Trigonal Pt3AuInSn from first principles

This crystal was derived from Pd3AuInSn (P3m1; itself made from Pd3AuSn2 by substitution) by replacing Pd by Pt.

Method
The DFT code relaxed the cell in r2SCAN, with the DFT code's soft PAW datasets, plane waves to 500 eV, Gaussian smearing of 0.1 eV. A copy was also relaxed with the hybrid HSE06.

Computing times, on virtual CPUs of a shared AMD EPYC server
Method | k-points | One run
r2SCAN | 10×10×7 | 1.8 min on 1 CPU
r2SCAN+SOC | 10×10×7 | 2.4 min on 2 CPUs
HSE06 | 8×8×6 | 94 s on 6 CPUs
One run is the wall time to compute the 6-atom cell from scratch, at fixed geometry with those k-points, plus any analysis of its bands, orbitals and charges, which differs between methods.

The plasma energy is the unscreened one, from the bands' slopes on the Fermi surface, which was sampled on a fine grid of its own, and not on the k-mesh. It is not the plasmon's energy, which is shifted by transitions between bands. Among metals that have been measured, Drude fits to optical data mostly come within 10% of such values for simple and noble metals. They are up to about 40% lower for transition metals and their compounds, and lower still for strongly correlated ones. The mean over directions is a root mean square. Spin-orbit coupling can matter with Au and Pt: in tests on metals with 5d elements, it lowered the plasma energy by 5% typically and 17% at most. The product ρλ of resistivity and mean free path follows from the Fermi surface alone, which was sampled on a fine grid of its own, and not on the k-mesh. It assumes one mean free path λ for all electrons, and gives neither ρ nor λ by itself. The smaller it is, the less resistivity a thin film's or wire's surfaces add. As a guide to real films it is rough: among metals that have been measured, fits to resistivity against thickness match it for some, and are larger for most, at times tenfold. The mean over directions is a harmonic one. Spin-orbit coupling can matter with Au and Pt: in tests on W and Pt, it raised ρλ by 10 to 25%. HSE06 tends to make a metal's bands too wide and its moments too large, so a GGA is often nearer to measurement.

Properties
Property | r2SCAN | HSE06
Formation energy (eV/atom) | −0.322 | −0.444
Volume per atom (Å³) | 17.44 | 17.35
Drude plasma energy (mean over directions), in eV | 6.67 | n/a
Resistivity times mean free path, ρλ (mean over directions), in 10⁻¹⁶ Ω m² | 10.1 | n/a

It has no band gap in r2SCAN. It has none in HSE06 either.

Stability
At 0 K, PBEsol in a DFT program finds an imaginary vibration in a supercell of 108 atoms, which may only come from too few k-points.

Structure
The crystal is trigonal (P3m1). Its primitive cell in extended XYZ format, in Å:
6
Lattice="4.6005 0 0 -2.3002 3.9841 0 0 0 5.7084" pbc="T T T"
Pt 0 2.656 4.206
Pt 2.3 1.328 1.522
Pt 0 0 5.673
In 0 2.656 1.3
Sn 2.3 1.328 4.467
Au 0 0 2.811